Tetragonal Zr5MnSb2 from first principles

The starting structure is a calculated one, made by putting other elements into a structure from the Materials Project or the Crystallography Open Database and relaxing it with the learned potential PET-OMat.

How was it computed?
We optimised the atoms and lattice with plane-wave PBEsol in our DFT code, keeping the symmetry. We then ran the hybrid HSE06 (our DFT code) on the result. For comparison we relaxed it with the machine-learned potential SevenNet-0.

Computing times, on virtual CPUs of a shared AMD EPYC server
Method | k-points | One run
PBEsol (our DFT code) | 6×6×6 | 96 s on 2 CPUs
r2SCAN (our DFT code) | 6×6×6 | 46 s on 4 CPUs
r2SCAN (VASP) | 6×6×6 | not given
MS-PBEl (VASP) | 6×6×6 | not given
HSE06 (our DFT code) | 6×6×6 | 2.5 min on 16 CPUs
SevenNet-0 | n/a | under 1 s on 1 CPU
PBEsol+DMFT (w2dynamics) | 8×8×8 | not given
One run is the wall time to compute the 16-atom cell from scratch, at fixed geometry with those k-points, plus any analysis of its bands, orbitals and charges, which differs between methods. DMFT's k-points and times are for primitive cells, which can have fewer atoms, and one run covers its bands and all the iterations of its loop.

PBEsol: This metal's shear constants change too much with the k-mesh or smearing to give. The formation energy's elemental references include antiferromagnetic fcc Mn. HSE06 tends to make a metal's bands too wide and its moments too large, so a GGA is often nearer to measurement. The spins were started parallel, and another order may lie lower.

Where are the atoms?
The crystal is tetragonal (I4/mcm). Its primitive cell in extended XYZ format, in Å:
16
Lattice="-5.5011 5.5011 2.7209 5.5011 -5.5011 2.7209 5.5011 5.5011 -2.7209" pbc="T T T"
Mn 0 0 4.081
Mn 0 0 1.36
Zr 5.501 0 1.36
Zr 0 5.501 1.36
Zr 0.805 2.238 2.721
Zr 4.697 3.263 0
Zr 3.263 6.306 0
Zr 2.238 -0.805 2.721
Zr 0.805 8.764 0
Zr 4.697 -3.263 2.721
Zr 3.263 4.697 2.721
Zr 2.238 0.805 0
Sb 7.299 1.798 0
Sb -1.798 3.703 2.721
Sb 3.703 1.798 2.721
Sb 1.798 3.703 0

What is known of its stability?
At 0 K, PBEsol finds no imaginary vibration at the zone centre.

What does the calculation predict?
Formation energy (eV/atom): PBEsol gives −0.569, SevenNet-0 gives −0.531
Spin moment per atom (μB): PBEsol gives 0.14, HSE06 gives 0.23
Volume per atom (Å³): PBEsol gives 20.59, SevenNet-0 gives 21.35
Bulk modulus (GPa): PBEsol gives 116, SevenNet-0 gives 100

It has no band gap in PBEsol, and the states at the Fermi level are mainly Zr d. It has none in HSE06 either. Dynamical mean-field theory (PBEsol+DMFT in w2dynamics; U = 6 eV and J = 0.76 eV on Mn d; a static U of 2 eV on Sb p) describes the paramagnet at 600 K. Such results depend on U and J, and some true Mott insulators stay metals. The paramagnet is a metal whose quasiparticles are damped, so its mass enhancement is rough. It has a mass enhancement of 1.5 and unscreened d moments of up to 1.2 μB.